Relaxed structures: SiS2

In SiS2, one Si atom in 12 (site 1 of 3) was replaced by Ru, W or Ir. All runs used one cell of 36 atoms, in which the atoms and the lattice relaxed.

SiS2 (P21/c), relaxed in r2SCAN0:
{"group": "P2_1/c", "cell": {"a": 7.357, "b": 7.489, "c": 15.051, "beta": 101.85}, "sites": [["S", "4e", 0.0859, 0.6107, 0.9033], ["S", "4e", 0.0898, 0.128, 0.921], ["S", "4e", 0.2238, 0.6224, 0.2306], ["S", "4e", 0.2552, 0.1412, 0.2496], ["S", "4e", 0.4048, 0.1375, 0.5842], ["S", "4e", 0.4143, 0.6181, 0.5709], ["Si", "4e", 0.0593, 0.1407, 0.3364], ["Si", "4e", 0.1966, 0.1297, 0.6646], ["Si", "4e", 0.3652, 0.1297, 0.0009]]}

Ru substituting for Si (site 1 of 3) in SiS2 (P21/c), 1 in 12, relaxed in HSE06:
36
Lattice="7.4604 0.0415 0.0488 0.0421 7.566 0.0029 -3.0157 -0.0117 15.1207" pbc="T T T"
S 2.885 6.712 1.012
S 2.744 2.781 1.182
S 6.507 6.641 1.237
S 6.513 3.014 1.449
Si 0.948 2.844 2.358
Si 6.485 4.888 2.476
S 0.935 4.718 3.371
S 1.172 1.119 3.63
S 4.803 4.844 3.801
S 5.021 0.89 4.228
Ru -0.441 1.175 5.104
Si 4.997 6.527 5.123
S -0.573 6.704 6.012
S 3.22 6.455 6.339
S -0.495 2.867 6.502
S 3.131 2.866 6.679
Si 3.284 4.767 7.647
Si 1.272 2.82 7.732
S 1.443 4.703 8.728
S 5.075 4.795 8.83
S 1.245 1.045 8.925
S 5.029 0.858 9.123
Si -0.56 0.961 10.086
Si 5.052 6.524 10.097
S -0.524 6.617 11.035
S -0.37 2.674 11.35
S 3.352 6.514 11.405
S 3.505 2.894 11.73
Si -2.066 2.706 12.656
Si 3.528 4.805 12.677
S -2.053 4.609 13.621
S -2.084 0.974 13.917
S 1.742 4.876 13.868
S 1.575 0.911 14.078
Si -0.297 1 15.099
Si 1.747 6.614 15.117

Ru substituting for Si (site 1 of 3) in SiS2 (P21/c), 1 in 12, relaxed in PBEsol:
36
Lattice="7.3456 0.0482 -0.0163 0.0482 7.5605 0.0036 -3.0992 -0.0117 14.4655" pbc="T T T"
S 2.803 2.833 1.114
S 6.5 6.632 1.132
S 2.868 6.75 1.072
S 6.446 2.99 1.266
Si 0.99 2.838 2.275
Si 6.397 4.85 2.33
S 0.939 4.688 3.352
S 1.194 1.074 3.51
S 4.635 4.776 3.556
S 4.885 0.868 3.866
Si 4.797 6.518 4.818
Ru -0.499 1.142 4.877
S -0.663 6.69 5.814
S 3.001 6.515 6.013
S -0.641 2.868 6.206
S 2.99 2.913 6.224
Si 3.145 4.785 7.263
Si 1.178 2.819 7.371
S 1.355 4.675 8.438
S 4.997 4.806 8.356
S 1.228 0.997 8.499
S 4.886 0.892 8.606
Si 4.911 6.554 9.601
Si -0.585 0.962 9.652
S -0.569 6.632 10.656
S 3.15 6.562 10.834
S -0.397 2.718 10.867
S 3.322 2.918 11.052
Si -2.155 2.732 12.097
Si 3.32 4.808 12.056
S -2.143 4.632 13.082
S 1.523 4.825 13.237
S 1.43 0.876 13.324
S -2.238 0.977 13.33
Si -0.399 1.013 14.432
Si 1.604 6.604 14.434

Ru substituting for Si (site 1 of 3) in SiS2 (P21/c), 1 in 12, relaxed in r2SCAN:
36
Lattice="7.3999 0.0468 -0.0051 0.0473 7.5437 0.0063 -3.0991 -0.0064 14.8993" pbc="T T T"
S 2.881 6.699 1.029
S 2.775 2.788 1.167
S 6.501 6.612 1.183
S 6.485 2.985 1.367
Si 0.979 2.825 2.344
Si 6.444 4.851 2.412
S 0.944 4.687 3.389
S 1.18 1.084 3.602
S 4.724 4.792 3.692
S 4.918 0.876 4.049
Ru -0.491 1.155 5.018
Si 4.878 6.507 4.987
S -0.643 6.673 5.968
S 3.092 6.468 6.193
S -0.588 2.874 6.386
S 3.032 2.883 6.494
Si 3.186 4.772 7.49
Si 1.196 2.823 7.592
S 1.368 4.696 8.614
S 4.996 4.797 8.647
S 1.201 1.034 8.768
S 4.93 0.883 8.907
Si -0.6 0.972 9.936
Si 4.951 6.534 9.904
S -0.571 6.618 10.918
S -0.425 2.702 11.183
S 3.227 6.536 11.185
S 3.374 2.908 11.457
Si 3.384 4.805 12.435
Si -2.147 2.72 12.461
S -2.139 4.614 13.446
S 1.597 4.85 13.626
S -2.19 0.98 13.713
S 1.465 0.905 13.806
Si -0.386 1.006 14.868
Si 1.638 6.595 14.87

Ru substituting for Si (site 1 of 3) in SiS2 (P21/c), 1 in 12, relaxed in r2SCAN0:
36
Lattice="7.3707 0.0414 -0.0013 0.0418 7.5049 0.0065 -3.0794 -0.0038 14.887" pbc="T T T"
S 2.863 6.659 1.02
S 2.751 2.769 1.165
S 6.465 6.572 1.181
S 6.454 2.964 1.383
Si 0.97 2.807 2.345
Si 6.416 4.826 2.413
S 0.937 4.662 3.378
S 1.178 1.078 3.598
S 4.71 4.778 3.696
S 4.902 0.875 4.06
Ru -0.484 1.15 5.013
Si 4.869 6.477 4.989
S -0.63 6.638 5.953
S 3.097 6.434 6.195
S -0.583 2.857 6.382
S 3.023 2.866 6.498
Si 3.178 4.745 7.487
Si 1.192 2.807 7.582
S 1.362 4.671 8.594
S 4.971 4.768 8.649
S 1.196 1.033 8.762
S 4.917 0.872 8.908
Si -0.595 0.97 9.928
Si 4.929 6.495 9.902
S -0.572 6.587 10.905
S -0.422 2.689 11.176
S 3.216 6.497 11.18
S 3.366 2.89 11.456
Si 3.372 4.778 12.429
Si -2.134 2.705 12.45
S -2.132 4.589 13.432
S 1.596 4.823 13.618
S -2.173 0.975 13.699
S 1.463 0.9 13.804
Si -0.382 1 14.856
Si 1.632 6.557 14.858

W substituting for Si (site 1 of 3) in SiS2 (P21/c), 1 in 12, spin-polarized, relaxed in HSE06:
36
Lattice="7.4842 0.0622 0.05 0.0633 7.5876 0.0124 -3.0235 -0.0015 15.1611" pbc="T T T"
S 2.922 6.757 1.011
S 2.763 2.821 1.143
S 6.543 6.67 1.239
S 6.561 3.038 1.454
Si 0.986 2.861 2.347
Si 6.527 4.915 2.474
S 0.958 4.735 3.362
S 1.21 1.136 3.611
S 4.851 4.851 3.808
S 4.918 0.858 4.196
W -0.502 1.146 5.115
Si 5.016 6.539 5.137
S -0.599 6.629 6.074
S 3.244 6.461 6.365
S -0.46 2.932 6.545
S 3.163 2.894 6.745
Si 3.322 4.799 7.707
Si 1.295 2.865 7.783
S 1.487 4.736 8.798
S 5.113 4.848 8.886
S 1.243 1.075 8.957
S 5.048 0.893 9.16
Si -0.563 0.982 10.12
Si 5.091 6.581 10.146
S -0.504 6.658 11.076
S -0.371 2.696 11.382
S 3.391 6.573 11.454
S 3.529 2.945 11.771
Si -2.065 2.731 12.693
Si 3.558 4.856 12.717
S -2.045 4.633 13.657
S 1.771 4.925 13.906
S -2.075 0.996 13.95
S 1.591 0.938 14.109
Si -0.284 1.033 15.126
Si 1.776 6.661 15.157

W substituting for Si (site 1 of 3) in SiS2 (P21/c), 1 in 12, spin-polarized, relaxed in PBEsol:
36
Lattice="7.3752 0.0605 -0.014 0.0608 7.5565 0.0123 -3.1071 0.0011 14.5524" pbc="T T T"
S 2.811 2.853 1.081
S 6.528 6.639 1.128
S 2.895 6.749 1.059
S 6.488 2.992 1.289
Si 1.019 2.842 2.274
Si 6.441 4.862 2.334
S 0.962 4.696 3.344
S 1.232 1.078 3.507
S 4.692 4.783 3.578
S 4.794 0.853 3.859
W -0.555 1.112 4.896
Si 4.84 6.519 4.86
S -0.666 6.599 5.891
S 3.052 6.512 6.074
S -0.609 2.93 6.255
S 3.023 2.925 6.314
Si 1.195 2.854 7.435
Si 3.185 4.798 7.353
S 1.388 4.7 8.517
S 5.023 4.821 8.463
S 1.218 1.022 8.553
S 4.907 0.914 8.673
Si -0.592 0.98 9.715
Si 4.941 6.578 9.691
S -0.56 6.647 10.731
S -0.403 2.733 10.933
S 3.182 6.595 10.926
S 3.346 2.941 11.134
Si 3.347 4.832 12.136
Si -2.158 2.742 12.171
S -2.146 4.641 13.159
S 1.55 4.842 13.315
S 1.442 0.9 13.401
S -2.231 0.987 13.403
Si -0.391 1.034 14.503
Si 1.624 6.62 14.512

W substituting for Si (site 1 of 3) in SiS2 (P21/c), 1 in 12, spin-polarized, relaxed in r2SCAN:
36
Lattice="7.4247 0.0619 -0.0018 0.0626 7.5594 0.0141 -3.1031 0.0032 14.9493" pbc="T T T"
S 2.908 6.729 1.021
S 2.787 2.819 1.133
S 6.529 6.633 1.181
S 6.526 3.001 1.378
Si 1.009 2.839 2.337
Si 6.481 4.873 2.41
S 0.963 4.703 3.377
S 1.216 1.1 3.589
S 4.77 4.803 3.701
S 4.826 0.848 4.025
W -0.549 1.121 5.034
Si 4.905 6.516 5.008
S -0.659 6.594 6.026
S 3.127 6.473 6.231
S -0.557 2.929 6.434
S 3.065 2.906 6.562
Si 1.219 2.864 7.644
Si 3.226 4.797 7.557
S 1.41 4.725 8.682
S 5.031 4.836 8.717
S 1.204 1.063 8.808
S 4.954 0.909 8.951
Si -0.599 0.99 9.976
Si 4.989 6.578 9.963
S -0.554 6.651 10.966
S -0.425 2.72 11.224
S 3.264 6.584 11.243
S 3.399 2.946 11.507
Si -2.145 2.739 12.505
Si 3.414 4.845 12.483
S -2.133 4.634 13.49
S 1.625 4.887 13.671
S 1.48 0.928 13.848
S -2.181 0.997 13.754
Si -0.374 1.032 14.906
Si 1.661 6.63 14.915

W substituting for Si (site 1 of 3) in SiS2 (P21/c), 1 in 12, spin-polarized, relaxed in r2SCAN0:
36
Lattice="7.3969 0.0604 0.0016 0.0611 7.5262 0.0161 -3.0848 0.0076 14.9301" pbc="T T T"
S 2.896 6.698 1.014
S 2.768 2.803 1.129
S 6.499 6.6 1.183
S 6.499 2.987 1.389
Si 1.003 2.823 2.333
Si 6.455 4.853 2.412
S 0.956 4.678 3.368
S 1.215 1.093 3.575
S 4.755 4.788 3.703
S 4.808 0.844 4.03
W -0.541 1.121 5.027
Si 4.894 6.489 5.007
S -0.651 6.56 6.01
S 3.129 6.444 6.228
S -0.548 2.924 6.435
S 3.057 2.896 6.566
Si 1.217 2.855 7.637
Si 3.22 4.778 7.552
S 1.41 4.707 8.667
S 5.011 4.819 8.714
S 1.199 1.066 8.799
S 4.942 0.906 8.948
Si -0.594 0.991 9.964
Si 4.971 6.551 9.957
S -0.552 6.628 10.949
S -0.421 2.71 11.211
S 3.258 6.556 11.234
S 3.394 2.938 11.501
Si -2.131 2.729 12.489
Si 3.406 4.827 12.472
S -2.124 4.614 13.47
S -2.164 0.997 13.734
S 1.628 4.87 13.657
S 1.479 0.926 13.838
Si -0.369 1.031 14.886
Si 1.66 6.603 14.899

Ir substituting for Si (site 1 of 3) in SiS2 (P21/c), 1 in 12, spin-polarized, relaxed in HSE06:
36
Lattice="7.4898 0.0847 0.0535 0.0855 7.676 0.0113 -3.018 -0.0125 14.8698" pbc="T T T"
S 2.941 6.851 1.035
S 2.812 2.81 1.227
S 6.572 6.754 1.228
S 6.634 3.101 1.449
Si 1.019 2.935 2.408
Si 6.555 4.987 2.442
S 0.967 4.844 3.351
S 1.236 1.27 3.736
S 4.838 4.874 3.722
S 4.973 0.807 4.095
Ir -0.558 1.173 5.032
Si 4.946 6.569 5.02
S -0.677 6.791 5.926
S 3.176 6.518 6.226
S -0.384 2.998 6.309
S 3.224 2.944 6.565
Si 3.328 4.842 7.545
Si 1.339 2.88 7.568
S 1.507 4.722 8.647
S 1.253 1.071 8.718
S 5.156 4.941 8.667
S 5.055 0.912 8.952
Si -0.549 0.984 9.886
Si 5.135 6.682 9.924
S -0.462 6.747 10.844
S -0.353 2.704 11.14
S 3.431 6.65 11.224
S 3.551 3.006 11.53
Si -2.048 2.759 12.447
Si 3.59 4.919 12.471
S -2.014 4.668 13.4
S 1.791 4.995 13.644
S -2.075 1.029 13.712
S 1.587 0.937 13.843
Si -0.278 1.039 14.879
Si 1.795 6.743 14.879

Ir substituting for Si (site 1 of 3) in SiS2 (P21/c), 1 in 12, spin-polarized, relaxed in PBEsol:
36
Lattice="7.3606 0.0881 -0.0136 0.0874 7.6721 0.0125 -3.0966 -0.0091 14.2347" pbc="T T T"
S 2.861 2.866 1.137
S 6.554 6.746 1.125
S 2.914 6.89 1.098
S 6.548 3.076 1.283
Si 1.065 2.929 2.326
Si 6.457 4.955 2.305
S 0.975 4.81 3.342
S 4.66 4.828 3.48
S 1.277 1.223 3.611
S 4.82 0.812 3.773
Si 4.744 6.574 4.725
Ir -0.584 1.127 4.804
S -0.741 6.759 5.718
S 2.964 6.59 5.923
S -0.55 2.988 6.011
S 3.073 2.994 6.117
Si 1.228 2.884 7.206
Si 3.176 4.863 7.17
S 5.056 4.944 8.213
S 1.23 1.038 8.308
S 1.394 4.703 8.345
S 4.891 0.943 8.446
Si 4.974 6.71 9.441
Si -0.581 0.988 9.465
S -0.512 6.765 10.476
S -0.385 2.747 10.673
S 3.208 6.691 10.667
S 3.35 3.025 10.871
Si -2.14 2.782 11.906
Si 3.368 4.92 11.867
S -2.103 4.691 12.876
S 1.565 4.943 13.04
S 1.439 0.897 13.107
S -2.23 1.027 13.138
Si -0.384 1.051 14.227
Si 1.647 6.734 14.219

Ir substituting for Si (site 1 of 3) in SiS2 (P21/c), 1 in 12, spin-polarized, relaxed in r2SCAN:
36
Lattice="7.4283 0.0869 0.0027 0.0874 7.6403 0.0127 -3.0928 -0.0093 14.6843" pbc="T T T"
S 2.928 6.823 1.046
S 2.831 2.818 1.195
S 6.557 6.716 1.178
S 6.593 3.062 1.379
Si 1.044 2.91 2.39
Si 6.508 4.943 2.386
S 0.974 4.805 3.368
S 4.756 4.823 3.625
S 1.25 1.228 3.7
S 4.874 0.808 3.957
Si 4.834 6.54 4.903
Ir -0.583 1.142 4.954
S -0.727 6.736 5.879
S 3.064 6.525 6.11
S -0.479 2.982 6.215
S 3.13 2.951 6.403
Si 1.265 2.875 7.449
Si 3.235 4.837 7.411
S 1.429 4.712 8.544
S 5.076 4.923 8.515
S 1.218 1.059 8.593
S 4.962 0.931 8.763
Si -0.583 0.991 9.763
Si 5.036 6.674 9.76
S -0.509 6.73 10.753
S -0.403 2.726 11.004
S 3.306 6.656 11.032
S 3.423 3.004 11.288
Si -2.124 2.763 12.281
Si 3.449 4.906 12.261
S -2.097 4.664 13.254
S 1.652 4.954 13.438
S -2.175 1.023 13.533
S 1.484 0.927 13.606
Si -0.364 1.039 14.677
Si 1.689 6.708 14.667

Ir substituting for Si (site 1 of 3) in SiS2 (P21/c), 1 in 12, spin-polarized, relaxed in r2SCAN0:
36
Lattice="7.4038 0.0824 0.0101 0.0828 7.6152 0.0132 -3.068 -0.0068 14.6566" pbc="T T T"
S 2.913 6.796 1.039
S 2.811 2.798 1.2
S 6.526 6.686 1.177
S 6.567 3.05 1.391
Si 1.034 2.899 2.388
Si 6.485 4.927 2.386
S 0.97 4.79 3.348
S 4.75 4.809 3.629
S 1.232 1.23 3.703
S 4.848 0.792 3.943
Ir -0.609 1.167 4.93
Si 4.829 6.517 4.9
S -0.716 6.737 5.847
S 3.072 6.495 6.106
S -0.457 2.985 6.21
S 3.132 2.939 6.407
Si 1.273 2.862 7.439
Si 3.238 4.817 7.407
S 1.437 4.689 8.527
S 5.065 4.908 8.511
S 1.218 1.055 8.578
S 4.959 0.92 8.762
Si -0.572 0.989 9.747
Si 5.026 6.647 9.753
S -0.502 6.712 10.731
S -0.394 2.714 10.985
S 3.308 6.626 11.022
S 3.427 2.993 11.281
Si 3.448 4.886 12.247
Si -2.105 2.752 12.259
S -2.084 4.644 13.229
S 1.66 4.937 13.418
S -2.152 1.023 13.509
S 1.488 0.921 13.591
Si 1.691 6.683 14.642
Si -0.353 1.033 14.653
